Relaxed structures: Cd5S3SeTe

In Cd5S3SeTe, every Cd atom was replaced by Mg, Zn or Hg. Each began in the structure of Cd5S3SeTe, and the atoms and the lattice relaxed within its symmetry.

Cd5S3SeTe (R3m), relaxed in r2SCAN (our DFT code):
{"group": "R3m", "cell": {"a": 4.284, "c": 52.595}, "sites": [["Cd", "3a", 0, 0, 0.2011], ["Cd", "3a", 0, 0, 0.4033], ["Cd", "3a", 0, 0, 0.5973], ["Cd", "3a", 0, 0, 0.8049], ["Cd", "3a", 0, 0, 0.9931], ["S", "3a", 0, 0, 0.1526], ["S", "3a", 0, 0, 0.5488], ["S", "3a", 0, 0, 0.9449], ["Se", "3a", 0, 0, 0.7544], ["Te", "3a", 0, 0, 0.3497]]}

Cd5S3SeTe (R3m), relaxed in MS-PBEl (VASP):
{"group": "R3m", "cell": {"a": 4.314, "c": 52.919}, "sites": [["Cd", "3a", 0, 0, 0.201], ["Cd", "3a", 0, 0, 0.4029], ["Cd", "3a", 0, 0, 0.5975], ["Cd", "3a", 0, 0, 0.8045], ["Cd", "3a", 0, 0, 0.9937], ["S", "3a", 0, 0, 0.1524], ["S", "3a", 0, 0, 0.549], ["S", "3a", 0, 0, 0.9454], ["Se", "3a", 0, 0, 0.754], ["Te", "3a", 0, 0, 0.3496]]}

Cd5S3SeTe (R3m), relaxed in r2SCAN+D3(BJ)-ATM (our DFT code):
{"group": "R3m", "cell": {"a": 4.266, "c": 52.375}, "sites": [["Cd", "3a", 0, 0, 0.007], ["Cd", "3a", 0, 0, 0.195], ["Cd", "3a", 0, 0, 0.4027], ["Cd", "3a", 0, 0, 0.5967], ["Cd", "3a", 0, 0, 0.7989], ["S", "3a", 0, 0, 0.0551], ["S", "3a", 0, 0, 0.4512], ["S", "3a", 0, 0, 0.8474], ["Se", "3a", 0, 0, 0.2456], ["Te", "3a", 0, 0, 0.6503]]}

Cd5S3SeTe (R3m), relaxed in r2SCANh (our DFT code):
{"group": "R3m", "cell": {"a": 4.277, "c": 52.53}, "sites": [["Cd", "3a", 0, 0, 0.2011], ["Cd", "3a", 0, 0, 0.4033], ["Cd", "3a", 0, 0, 0.5973], ["Cd", "3a", 0, 0, 0.8049], ["Cd", "3a", 0, 0, 0.9931], ["S", "3a", 0, 0, 0.1526], ["S", "3a", 0, 0, 0.5488], ["S", "3a", 0, 0, 0.945], ["Se", "3a", 0, 0, 0.7544], ["Te", "3a", 0, 0, 0.3497]]}

Cd5S3SeTe (R3m), relaxed in HSE06 (our DFT code):
{"group": "R3m", "cell": {"a": 4.288, "c": 52.709}, "sites": [["Cd", "3a", 0, 0, 0.0068], ["Cd", "3a", 0, 0, 0.1952], ["Cd", "3a", 0, 0, 0.4027], ["Cd", "3a", 0, 0, 0.5968], ["Cd", "3a", 0, 0, 0.799], ["S", "3a", 0, 0, 0.0549], ["S", "3a", 0, 0, 0.4511], ["S", "3a", 0, 0, 0.8474], ["Se", "3a", 0, 0, 0.2457], ["Te", "3a", 0, 0, 0.6504]]}

Mg5S3SeTe (R3m), relaxed in r2SCAN (our DFT code):
{"group": "R3m", "cell": {"a": 4.149, "c": 51.09}, "sites": [["Mg", "3a", 0, 0, 0.0077], ["Mg", "3a", 0, 0, 0.1947], ["Mg", "3a", 0, 0, 0.4033], ["Mg", "3a", 0, 0, 0.5959], ["Mg", "3a", 0, 0, 0.799], ["S", "3a", 0, 0, 0.0557], ["S", "3a", 0, 0, 0.4513], ["S", "3a", 0, 0, 0.847], ["Se", "3a", 0, 0, 0.2451], ["Te", "3a", 0, 0, 0.6503]]}

Mg5S3SeTe (R3m), relaxed in PBEsol (our DFT code):
{"group": "R3m", "cell": {"a": 4.137, "c": 50.983}, "sites": [["Mg", "3a", 0, 0, 0.201], ["Mg", "3a", 0, 0, 0.4041], ["Mg", "3a", 0, 0, 0.5967], ["Mg", "3a", 0, 0, 0.8055], ["Mg", "3a", 0, 0, 0.9921], ["S", "3a", 0, 0, 0.153], ["S", "3a", 0, 0, 0.5487], ["S", "3a", 0, 0, 0.9442], ["Se", "3a", 0, 0, 0.755], ["Te", "3a", 0, 0, 0.3497]]}

Mg5S3SeTe (R3m), relaxed in r2SCAN+D3(BJ)-ATM (our DFT code):
{"group": "R3m", "cell": {"a": 4.13, "c": 50.87}, "sites": [["Mg", "3a", 0, 0, 0.201], ["Mg", "3a", 0, 0, 0.4041], ["Mg", "3a", 0, 0, 0.5967], ["Mg", "3a", 0, 0, 0.8053], ["Mg", "3a", 0, 0, 0.9922], ["S", "3a", 0, 0, 0.153], ["S", "3a", 0, 0, 0.5487], ["S", "3a", 0, 0, 0.9443], ["Se", "3a", 0, 0, 0.7549], ["Te", "3a", 0, 0, 0.3497]]}

Mg5S3SeTe (R3m), relaxed in r2SCANh (our DFT code):
{"group": "R3m", "cell": {"a": 4.143, "c": 51.029}, "sites": [["Mg", "3a", 0, 0, 0.201], ["Mg", "3a", 0, 0, 0.4041], ["Mg", "3a", 0, 0, 0.5967], ["Mg", "3a", 0, 0, 0.8053], ["Mg", "3a", 0, 0, 0.9923], ["S", "3a", 0, 0, 0.153], ["S", "3a", 0, 0, 0.5487], ["S", "3a", 0, 0, 0.9444], ["Se", "3a", 0, 0, 0.7549], ["Te", "3a", 0, 0, 0.3496]]}

Mg5S3SeTe (R3m), relaxed in HSE06 (our DFT code):
{"group": "R3m", "cell": {"a": 4.148, "c": 51.117}, "sites": [["Mg", "3a", 0, 0, 0.201], ["Mg", "3a", 0, 0, 0.4041], ["Mg", "3a", 0, 0, 0.5967], ["Mg", "3a", 0, 0, 0.8053], ["Mg", "3a", 0, 0, 0.9922], ["S", "3a", 0, 0, 0.153], ["S", "3a", 0, 0, 0.5487], ["S", "3a", 0, 0, 0.9443], ["Se", "3a", 0, 0, 0.7549], ["Te", "3a", 0, 0, 0.3496]]}

Zn5S3SeTe (R3m), relaxed in r2SCAN (our DFT code):
{"group": "R3m", "cell": {"a": 3.955, "c": 48.467}, "sites": [["S", "3a", 0, 0, 0.055], ["S", "3a", 0, 0, 0.451], ["S", "3a", 0, 0, 0.8472], ["Se", "3a", 0, 0, 0.2456], ["Te", "3a", 0, 0, 0.6507], ["Zn", "3a", 0, 0, 0.0072], ["Zn", "3a", 0, 0, 0.195], ["Zn", "3a", 0, 0, 0.4028], ["Zn", "3a", 0, 0, 0.5966], ["Zn", "3a", 0, 0, 0.7989]]}

Zn5S3SeTe (R3m), relaxed in PBEsol (our DFT code):
{"group": "R3m", "cell": {"a": 3.928, "c": 48.185}, "sites": [["S", "3a", 0, 0, 0.055], ["S", "3a", 0, 0, 0.4511], ["S", "3a", 0, 0, 0.8472], ["Se", "3a", 0, 0, 0.2456], ["Te", "3a", 0, 0, 0.6507], ["Zn", "3a", 0, 0, 0.0073], ["Zn", "3a", 0, 0, 0.1949], ["Zn", "3a", 0, 0, 0.4028], ["Zn", "3a", 0, 0, 0.5966], ["Zn", "3a", 0, 0, 0.7989]]}

Zn5S3SeTe (R3m), relaxed in r2SCAN+D3(BJ)-ATM (our DFT code):
{"group": "R3m", "cell": {"a": 3.939, "c": 48.278}, "sites": [["S", "3a", 0, 0, 0.055], ["S", "3a", 0, 0, 0.4511], ["S", "3a", 0, 0, 0.8472], ["Se", "3a", 0, 0, 0.2456], ["Te", "3a", 0, 0, 0.6507], ["Zn", "3a", 0, 0, 0.0073], ["Zn", "3a", 0, 0, 0.1949], ["Zn", "3a", 0, 0, 0.4028], ["Zn", "3a", 0, 0, 0.5966], ["Zn", "3a", 0, 0, 0.7989]]}

Zn5S3SeTe (R3m), relaxed in r2SCANh (our DFT code):
{"group": "R3m", "cell": {"a": 3.954, "c": 48.474}, "sites": [["S", "3a", 0, 0, 0.0549], ["S", "3a", 0, 0, 0.451], ["S", "3a", 0, 0, 0.8472], ["Se", "3a", 0, 0, 0.2456], ["Te", "3a", 0, 0, 0.6507], ["Zn", "3a", 0, 0, 0.0072], ["Zn", "3a", 0, 0, 0.195], ["Zn", "3a", 0, 0, 0.4028], ["Zn", "3a", 0, 0, 0.5966], ["Zn", "3a", 0, 0, 0.7989]]}

Zn5S3SeTe (R3m), relaxed in HSE06 (our DFT code):
{"group": "R3m", "cell": {"a": 3.978, "c": 48.791}, "sites": [["S", "3a", 0, 0, 0.1528], ["S", "3a", 0, 0, 0.549], ["S", "3a", 0, 0, 0.9451], ["Se", "3a", 0, 0, 0.7543], ["Te", "3a", 0, 0, 0.3493], ["Zn", "3a", 0, 0, 0.201], ["Zn", "3a", 0, 0, 0.4034], ["Zn", "3a", 0, 0, 0.5972], ["Zn", "3a", 0, 0, 0.805], ["Zn", "3a", 0, 0, 0.9929]]}

Hg5S3SeTe (R3m), relaxed in r2SCAN (our DFT code):
{"group": "R3m", "cell": {"a": 4.314, "c": 53.051}, "sites": [["Hg", "3a", 0, 0, 0.007], ["Hg", "3a", 0, 0, 0.1951], ["Hg", "3a", 0, 0, 0.4027], ["Hg", "3a", 0, 0, 0.5971], ["Hg", "3a", 0, 0, 0.7989], ["S", "3a", 0, 0, 0.0547], ["S", "3a", 0, 0, 0.4511], ["S", "3a", 0, 0, 0.8474], ["Se", "3a", 0, 0, 0.2457], ["Te", "3a", 0, 0, 0.6503]]}

Hg5S3SeTe (R3m), relaxed in PBEsol (our DFT code):
{"group": "R3m", "cell": {"a": 4.272, "c": 52.639}, "sites": [["Hg", "3a", 0, 0, 0.0071], ["Hg", "3a", 0, 0, 0.195], ["Hg", "3a", 0, 0, 0.4026], ["Hg", "3a", 0, 0, 0.5971], ["Hg", "3a", 0, 0, 0.7989], ["S", "3a", 0, 0, 0.0547], ["S", "3a", 0, 0, 0.4511], ["S", "3a", 0, 0, 0.8475], ["Se", "3a", 0, 0, 0.2457], ["Te", "3a", 0, 0, 0.6502]]}

Hg5S3SeTe (R3m), relaxed in MS-PBEl (VASP):
{"group": "R3m", "cell": {"a": 4.336, "c": 53.23}, "sites": [["Hg", "3a", 0, 0, 0.006], ["Hg", "3a", 0, 0, 0.1958], ["Hg", "3a", 0, 0, 0.4024], ["Hg", "3a", 0, 0, 0.5977], ["Hg", "3a", 0, 0, 0.799], ["S", "3a", 0, 0, 0.0539], ["S", "3a", 0, 0, 0.4509], ["S", "3a", 0, 0, 0.8477], ["Se", "3a", 0, 0, 0.2463], ["Te", "3a", 0, 0, 0.6504]]}

Hg5S3SeTe (R3m), relaxed in r2SCAN+D3(BJ)-ATM (our DFT code):
{"group": "R3m", "cell": {"a": 4.295, "c": 52.828}, "sites": [["Hg", "3a", 0, 0, 0.0071], ["Hg", "3a", 0, 0, 0.195], ["Hg", "3a", 0, 0, 0.4026], ["Hg", "3a", 0, 0, 0.5971], ["Hg", "3a", 0, 0, 0.7988], ["S", "3a", 0, 0, 0.0548], ["S", "3a", 0, 0, 0.4512], ["S", "3a", 0, 0, 0.8475], ["Se", "3a", 0, 0, 0.2457], ["Te", "3a", 0, 0, 0.6503]]}

Hg5S3SeTe (R3m), relaxed in HSE06 (our DFT code):
{"group": "R3m", "cell": {"a": 4.309, "c": 53.028}, "sites": [["Hg", "3a", 0, 0, 0.201], ["Hg", "3a", 0, 0, 0.4029], ["Hg", "3a", 0, 0, 0.5974], ["Hg", "3a", 0, 0, 0.8047], ["Hg", "3a", 0, 0, 0.9933], ["S", "3a", 0, 0, 0.1525], ["S", "3a", 0, 0, 0.549], ["S", "3a", 0, 0, 0.9456], ["Se", "3a", 0, 0, 0.7541], ["Te", "3a", 0, 0, 0.3497]]}

Hg5S3SeTe (R3m), held on the lattice of Cd5S3SeTe, relaxed in r2SCAN (our DFT code):
{"group": "R3m", "cell": {"a": 4.284, "c": 52.598}, "sites": [["Hg", "3a", 0, 0, 0.2012], ["Hg", "3a", 0, 0, 0.403], ["Hg", "3a", 0, 0, 0.5974], ["Hg", "3a", 0, 0, 0.8051], ["Hg", "3a", 0, 0, 0.9929], ["S", "3a", 0, 0, 0.1525], ["S", "3a", 0, 0, 0.5487], ["S", "3a", 0, 0, 0.9451], ["Se", "3a", 0, 0, 0.7544], ["Te", "3a", 0, 0, 0.3497]]}

Hg5S3SeTe (R3m), held on the lattice of Cd5S3SeTe, relaxed in PBEsol (our DFT code):
{"group": "R3m", "cell": {"a": 4.242, "c": 52.182}, "sites": [["Hg", "3a", 0, 0, 0.2012], ["Hg", "3a", 0, 0, 0.4029], ["Hg", "3a", 0, 0, 0.5974], ["Hg", "3a", 0, 0, 0.8051], ["Hg", "3a", 0, 0, 0.9928], ["S", "3a", 0, 0, 0.1525], ["S", "3a", 0, 0, 0.5488], ["S", "3a", 0, 0, 0.9451], ["Se", "3a", 0, 0, 0.7544], ["Te", "3a", 0, 0, 0.3498]]}

Hg5S3SeTe (R3m), held on the lattice of Cd5S3SeTe, relaxed in r2SCAN+D3(BJ)-ATM (our DFT code):
{"group": "R3m", "cell": {"a": 4.266, "c": 52.376}, "sites": [["Hg", "3a", 0, 0, 0.0072], ["Hg", "3a", 0, 0, 0.1948], ["Hg", "3a", 0, 0, 0.4026], ["Hg", "3a", 0, 0, 0.597], ["Hg", "3a", 0, 0, 0.7987], ["S", "3a", 0, 0, 0.055], ["S", "3a", 0, 0, 0.4513], ["S", "3a", 0, 0, 0.8475], ["Se", "3a", 0, 0, 0.2456], ["Te", "3a", 0, 0, 0.6502]]}

Hg5S3SeTe (R3m), held on the lattice of Cd5S3SeTe, relaxed in HSE06 (our DFT code):
{"group": "R3m", "cell": {"a": 4.288, "c": 52.71}, "sites": [["Hg", "3a", 0, 0, 0.0068], ["Hg", "3a", 0, 0, 0.1952], ["Hg", "3a", 0, 0, 0.4026], ["Hg", "3a", 0, 0, 0.5971], ["Hg", "3a", 0, 0, 0.7989], ["S", "3a", 0, 0, 0.0546], ["S", "3a", 0, 0, 0.4511], ["S", "3a", 0, 0, 0.8475], ["Se", "3a", 0, 0, 0.2459], ["Te", "3a", 0, 0, 0.6503]]}
